Relaxed structures: BaAg2

Films of BaAg2 with (11-20) faces were cut to different thicknesses. Each has the bulk's composition, and bare surfaces. The in-plane lattice was held at the bulk's, and all atoms relaxed.

The (11-20) surface of BaAg2 (P6/mmm), 7.2 Å film, relaxed in r2SCAN:
9
Lattice="4.36 0 0 0 8.4193 0 0 0 17.792" pbc="T T F"
Ag 0 1.38 6.54
Ag 0 7.046 6.54
Ba 2.18 4.213 6.62
Ba 2.18 0.003 8.896
Ag 0 2.832 8.896
Ag 0 5.594 8.896
Ba 2.18 4.212 11.172
Ag 0 1.379 11.252
Ag 0 7.046 11.252

The (11-20) surface of BaAg2 (P6/mmm), 7.2 Å film, relaxed in PBEsol:
9
Lattice="4.2499 0 0 0 8.3134 0 0 0 17.792" pbc="T T F"
Ag 0 1.363 6.56
Ba 2.125 4.159 6.648
Ag 0 6.955 6.56
Ba 2.125 0.003 8.896
Ag 0 2.793 8.896
Ag 0 5.527 8.896
Ba 2.125 4.161 11.144
Ag 0 1.365 11.232
Ag 0 6.956 11.231

The (11-20) surface of BaAg2 (P6/mmm), 9.6 Å film, relaxed in r2SCAN:
12
Lattice="4.36 0 0 0 8.4193 0 0 0 20.1874" pbc="T T F"
Ag 0 1.393 6.49
Ag 0 7.034 6.49
Ba 2.18 4.213 6.63
Ba 2.18 0.004 8.828
Ag 0 2.818 8.902
Ag 0 5.609 8.902
Ag 0 1.399 11.285
Ag 0 7.028 11.285
Ba 2.18 4.213 11.359
Ba 2.18 0.004 13.557
Ag 0 2.824 13.698
Ag 0 5.602 13.698

The (11-20) surface of BaAg2 (P6/mmm), 9.6 Å film, relaxed in PBEsol:
12
Lattice="4.2499 0 0 0 8.3134 0 0 0 20.1874" pbc="T T F"
Ag 0 1.376 6.528
Ag 0 6.946 6.528
Ba 2.125 4.161 6.672
Ba 2.125 0.004 8.842
Ag 0 2.78 8.91
Ag 0 5.541 8.91
Ag 0 1.385 11.277
Ba 2.125 4.16 11.345
Ag 0 6.936 11.277
Ba 2.125 0.004 13.516
Ag 0 2.789 13.66
Ag 0 5.532 13.66

The (11-20) surface of BaAg2 (P6/mmm), 12.0 Å film, relaxed in r2SCAN:
15
Lattice="4.36 0 0 0 8.4193 0 0 0 22.5829" pbc="T T F"
Ag 0 1.392 6.472
Ag 0 7.036 6.472
Ba 2.18 4.214 6.632
Ba 2.18 0.005 8.792
Ag 0 2.815 8.882
Ag 0 5.613 8.882
Ag 0 1.399 11.291
Ba 2.18 4.214 11.291
Ag 0 7.029 11.291
Ag 0 2.815 13.701
Ag 0 5.613 13.701
Ba 2.18 0.005 13.791
Ba 2.18 4.214 15.95
Ag 0 1.392 16.111
Ag 0 7.036 16.111

The (11-20) surface of BaAg2 (P6/mmm), 12.0 Å film, relaxed in PBEsol:
15
Lattice="4.2499 0 0 0 8.3134 0 0 0 22.5829" pbc="T T F"
Ag 0 1.375 6.522
Ag 0 6.948 6.522
Ba 2.125 4.161 6.69
Ba 2.125 0.005 8.819
Ag 0 2.778 8.906
Ag 0 5.545 8.906
Ag 0 1.383 11.291
Ba 2.125 4.161 11.291
Ag 0 6.939 11.291
Ag 0 2.778 13.677
Ag 0 5.544 13.677
Ba 2.125 0.004 13.763
Ba 2.125 4.161 15.893
Ag 0 1.375 16.06
Ag 0 6.948 16.06

The (11-20) surface of BaAg2 (P6/mmm), 14.4 Å film, relaxed in r2SCAN:
18
Lattice="4.36 0 0 0 8.4193 0 0 0 24.9783" pbc="T T F"
Ag 0 1.393 6.458
Ag 0 7.037 6.458
Ba 2.18 4.215 6.6
Ba 2.18 0.005 8.79
Ag 0 2.816 8.861
Ag 0 5.614 8.861
Ag 0 1.407 11.269
Ba 2.18 4.215 11.27
Ag 0 7.023 11.269
Ba 2.18 0.005 13.708
Ag 0 2.813 13.71
Ag 0 5.617 13.71
Ag 0 1.405 16.117
Ag 0 7.025 16.117
Ba 2.18 4.215 16.189
Ba 2.18 0.005 18.379
Ag 0 2.827 18.52
Ag 0 5.603 18.52

The (11-20) surface of BaAg2 (P6/mmm), 14.4 Å film, relaxed in PBEsol:
18
Lattice="4.2499 0 0 0 8.3134 0 0 0 24.9783" pbc="T T F"
Ag 0 1.376 6.526
Ag 0 6.948 6.526
Ba 2.125 4.162 6.672
Ba 2.125 0.005 8.836
Ag 0 2.778 8.9
Ag 0 5.545 8.9
Ag 0 1.39 11.284
Ba 2.125 4.162 11.284
Ag 0 6.934 11.284
Ba 2.125 0.005 13.695
Ag 0 2.777 13.694
Ag 0 5.547 13.694
Ag 0 1.389 16.079
Ba 2.125 4.162 16.142
Ag 0 6.935 16.079
Ba 2.125 0.005 18.306
Ag 0 2.792 18.453
Ag 0 5.533 18.453
